Relaxed structures from a DFT study of Si (Fd-3m) with Sb on 0.781% of the Si sites (3.9×10²⁰ cm⁻³); periodic array of neutral dopants, at the undoped r2SCAN lattice

They can include metastable forms, forms that only their symmetry keeps from distorting, and reference structures, such as a clean host or a free molecule. Many lattices were held, and may come from another functional.

A doped cell (1 Sb and 127 Si atoms), relaxed in r2SCAN on the undoped crystal's lattice:
128
Lattice="0 10.8887 10.8887 10.8887 0 10.8887 10.8887 10.8887 0" pbc="T T T"
Si 0.648 0.667 0.713
Si 3.417 3.435 0.713
Si 6.128 6.128 0.684
Si 8.844 8.844 0.684
Si 3.403 0.681 3.412
Si 0.681 3.403 3.407
Si 6.128 3.406 3.406
Si 3.408 6.125 3.403
Si 8.847 6.125 3.403
Si 6.128 8.844 3.4
Si 11.566 8.844 3.406
Si 8.847 11.564 3.403
Si 4.763 4.762 4.765
Si 7.486 7.486 4.764
Si 10.209 10.209 4.765
Si 12.929 12.932 4.768
Si 6.124 0.682 6.126
Si 3.404 3.402 6.126
Si 8.844 3.406 6.122
Si 0.681 6.121 6.125
Si 6.128 6.122 6.122
Si 11.566 6.128 6.122
Si 3.417 8.814 6.092
Si 8.85 8.844 6.122
Si 14.29 8.848 6.126
Si 6.157 11.555 6.092
Si 11.57 11.568 6.126
Si 8.851 14.291 6.125
Si 7.485 4.762 7.486
Si 4.763 7.474 7.487
Si 10.209 7.487 7.486
Si 7.498 10.209 7.487
Si 12.931 10.208 7.486
Si 10.212 12.932 7.484
Si 15.652 12.93 7.486
Si 12.929 15.648 7.484
Si 8.837 0.681 8.847
Si 6.124 3.402 8.846
Si 11.537 3.435 8.833
Si 3.403 6.115 8.847
Si 8.847 6.125 8.842
Si 14.291 6.134 8.847
Si 6.157 8.814 8.833
Si 11.57 8.848 8.846
Si 17.013 8.848 8.848
Sb 3.403 11.569 8.847
Si 8.857 11.569 8.847
Si 14.291 11.569 8.847
Si 11.57 14.291 8.848
Si 0.648 8.814 8.861
Si 6.157 14.324 8.861
Si 8.847 17.014 8.852
Si 10.194 4.778 10.214
Si 7.5 7.472 10.214
Si 12.929 7.49 10.21
Si 10.212 10.207 10.21
Si 15.652 10.208 10.208
Si 7.498 12.929 10.207
Si 12.931 12.93 10.208
Si 18.371 12.932 10.21
Si 15.654 15.648 10.21
Si 10.209 15.651 10.208
Si 12.931 18.363 10.207
Si 4.881 10.091 10.325
Si 8.843 3.403 11.569
Si 6.125 6.121 11.569
Si 11.569 6.129 11.569
Si 3.389 8.814 11.602
Si 8.851 8.847 11.569
Si 14.293 8.848 11.569
Si 6.157 11.583 11.602
Si 11.57 11.57 11.569
Si 17.013 11.568 11.569
Si 8.85 14.294 11.572
Si 14.29 14.291 11.569
Si 11.566 17.01 11.572
Si 12.924 4.778 12.944
Si 10.208 7.485 12.931
Si 15.652 7.487 12.929
Si 7.5 10.202 12.944
Si 12.929 10.207 12.926
Si 18.373 10.209 12.929
Si 4.763 12.929 12.942
Si 10.209 12.93 12.929
Si 15.654 12.932 12.926
Si 21.083 12.937 12.944
Si 7.486 15.653 12.93
Si 12.931 15.651 12.929
Si 18.375 15.653 12.931
Si 10.208 18.375 12.93
Si 15.659 18.361 12.944
Si 12.931 21.098 12.942
Si 8.847 6.125 14.291
Si 6.125 8.847 14.296
Si 11.569 8.847 14.287
Si 8.847 11.575 14.291
Si 14.291 11.569 14.282
Si 11.566 14.294 14.288
Si 17.013 14.291 14.287
Si 14.286 17.014 14.291
Si 12.924 7.472 15.638
Si 10.194 10.202 15.638
Si 15.651 10.209 15.641
Si 12.931 12.929 15.641
Si 18.389 12.937 15.638
Si 15.659 15.667 15.638
Si 7.485 12.93 15.654
Si 10.208 15.653 15.652
Si 21.096 15.653 15.652
Si 12.931 18.376 15.654
Si 18.375 18.374 15.652
Si 15.654 21.095 15.657
Si 8.843 8.847 17.014
Si 11.537 11.583 16.981
Si 14.278 14.324 16.981
Si 17.013 17.018 17.014
Si 12.813 10.091 18.258
Si 15.77 13.047 18.258
Si 10.196 12.929 18.376
Si 12.931 15.664 18.376
Si 18.389 15.667 18.368
Si 15.654 18.379 18.373
Si 21.083 18.361 18.368
Si 18.371 21.095 18.373
Si 15.651 15.664 21.096
Si 18.373 18.376 21.096
Si 21.085 21.098 21.096
Si 12.813 13.047 21.214
